Relaxed structures: MgZn3O4

A uniaxial stress strained MgZn3O4 along [0001]. Positive strain is tensile. The atoms and the rest of the lattice relaxed, so that the only stress is the imposed one.

MgZn3O4 (P3m1), relaxed in PBE (SIESTA):
{"group": "P3m1", "cell": {"a": 3.307, "c": 10.471}, "sites": [["Mg", "1b", "1/3", "2/3", 0.4965], ["O", "1b", "1/3", "2/3", 0.1923], ["O", "1b", "1/3", "2/3", 0.6887], ["O", "1c", "2/3", "1/3", 0.4426], ["O", "1c", "2/3", "1/3", 0.9415], ["Zn", "1b", "1/3", "2/3", 0.9995], ["Zn", "1c", "2/3", "1/3", 0.2505], ["Zn", "1c", "2/3", "1/3", 0.7489]]}

MgZn3O4 (P3m1), -1% uniaxial strain along [0001], relaxed in PBEsol (VASP):
{"group": "P3m1", "cell": {"a": 3.262, "c": 10.261}, "sites": [["Mg", "1b", "1/3", "2/3", 0.4963], ["O", "1b", "1/3", "2/3", 0.1925], ["O", "1b", "1/3", "2/3", 0.6894], ["O", "1c", "2/3", "1/3", 0.4428], ["O", "1c", "2/3", "1/3", 0.9417], ["Zn", "1b", "1/3", "2/3", 0.999], ["Zn", "1c", "2/3", "1/3", 0.2502], ["Zn", "1c", "2/3", "1/3", 0.7485]]}

MgZn3O4 (P3m1), -1% uniaxial strain along [0001], relaxed in PBE (SIESTA):
{"group": "P3m1", "cell": {"a": 3.317, "c": 10.367}, "sites": [["Mg", "1b", "1/3", "2/3", 0.4955], ["O", "1b", "1/3", "2/3", 0.1934], ["O", "1b", "1/3", "2/3", 0.6894], ["O", "1c", "2/3", "1/3", 0.4436], ["O", "1c", "2/3", "1/3", 0.9423], ["Zn", "1b", "1/3", "2/3", 0.9987], ["Zn", "1c", "2/3", "1/3", 0.2499], ["Zn", "1c", "2/3", "1/3", 0.7478]]}

MgZn3O4 (P3m1), -2% uniaxial strain along [0001], relaxed in PBEsol (VASP):
{"group": "P3m1", "cell": {"a": 3.273, "c": 10.158}, "sites": [["Mg", "1b", "1/3", "2/3", 0.4954], ["O", "1b", "1/3", "2/3", 0.1936], ["O", "1b", "1/3", "2/3", 0.6903], ["O", "1c", "2/3", "1/3", 0.4438], ["O", "1c", "2/3", "1/3", 0.9427], ["Zn", "1b", "1/3", "2/3", 0.9981], ["Zn", "1c", "2/3", "1/3", 0.2493], ["Zn", "1c", "2/3", "1/3", 0.7475]]}

MgZn3O4 (P3m1), -2% uniaxial strain along [0001], relaxed in PBE (SIESTA):
{"group": "P3m1", "cell": {"a": 3.328, "c": 10.262}, "sites": [["Mg", "1b", "1/3", "2/3", 0.4947], ["O", "1b", "1/3", "2/3", 0.1944], ["O", "1b", "1/3", "2/3", 0.6904], ["O", "1c", "2/3", "1/3", 0.4444], ["O", "1c", "2/3", "1/3", 0.9434], ["Zn", "1b", "1/3", "2/3", 0.9976], ["Zn", "1c", "2/3", "1/3", 0.2488], ["Zn", "1c", "2/3", "1/3", 0.747]]}

MgZn3O4 (P3m1), -3% uniaxial strain along [0001], relaxed in PBEsol (VASP):
{"group": "P3m1", "cell": {"a": 3.284, "c": 10.054}, "sites": [["Mg", "1b", "1/3", "2/3", 0.4945], ["O", "1b", "1/3", "2/3", 0.1948], ["O", "1b", "1/3", "2/3", 0.6912], ["O", "1c", "2/3", "1/3", 0.4449], ["O", "1c", "2/3", "1/3", 0.9437], ["Zn", "1b", "1/3", "2/3", 0.997], ["Zn", "1c", "2/3", "1/3", 0.2483], ["Zn", "1c", "2/3", "1/3", 0.7463]]}

MgZn3O4 (P3m1), -3% uniaxial strain along [0001], relaxed in PBE (SIESTA):
{"group": "P3m1", "cell": {"a": 3.34, "c": 10.158}, "sites": [["Mg", "1b", "1/3", "2/3", 0.4938], ["O", "1b", "1/3", "2/3", 0.1954], ["O", "1b", "1/3", "2/3", 0.6914], ["O", "1c", "2/3", "1/3", 0.4454], ["O", "1c", "2/3", "1/3", 0.9445], ["Zn", "1b", "1/3", "2/3", 0.9966], ["Zn", "1c", "2/3", "1/3", 0.2474], ["Zn", "1c", "2/3", "1/3", 0.746]]}

MgZn3O4 (P3m1), -3% uniaxial strain along [0001], other dimensions held, relaxed in PBEsol (VASP):
{"group": "P3m1", "cell": {"a": 3.251, "c": 10.054}, "sites": [["Mg", "1b", "1/3", "2/3", 0.4951], ["O", "1b", "1/3", "2/3", 0.1941], ["O", "1b", "1/3", "2/3", 0.6905], ["O", "1c", "2/3", "1/3", 0.4445], ["O", "1c", "2/3", "1/3", 0.943], ["Zn", "1b", "1/3", "2/3", 0.9976], ["Zn", "1c", "2/3", "1/3", 0.2491], ["Zn", "1c", "2/3", "1/3", 0.7468]]}

MgZn3O4 (P3m1), -3% uniaxial strain along [0001], other dimensions held, relaxed in PBE (SIESTA):
{"group": "P3m1", "cell": {"a": 3.308, "c": 10.158}, "sites": [["Mg", "1b", "1/3", "2/3", 0.4945], ["O", "1b", "1/3", "2/3", 0.1947], ["O", "1b", "1/3", "2/3", 0.6907], ["O", "1c", "2/3", "1/3", 0.445], ["O", "1c", "2/3", "1/3", 0.9437], ["Zn", "1b", "1/3", "2/3", 0.9973], ["Zn", "1c", "2/3", "1/3", 0.2483], ["Zn", "1c", "2/3", "1/3", 0.7465]]}
